Relaxed structures: Li2HfWO6

In Li2HfWO6, every Hf atom was replaced by Ti, Zr or Sn. Each began in the structure of Li2HfWO6, and the atoms and the lattice relaxed within its symmetry.

Li2TiWO6 (R3), held on the lattice of Li2HfWO6, relaxed in PBE (Quantum ESPRESSO):
{"group": "R3", "cell": {"a": 5.214, "c": 13.969}, "sites": [["Li", "3a", 0, 0, 0.2794], ["Li", "3a", 0, 0, 0.7858], ["O", "9b", 0.0011, 0.3907, 0.7279], ["O", "9b", 0.0641, 0.7213, 0.5643], ["Ti", "3a", 0, 0, 0.5046], ["W", "3a", 0, 0, 0.9974]]}
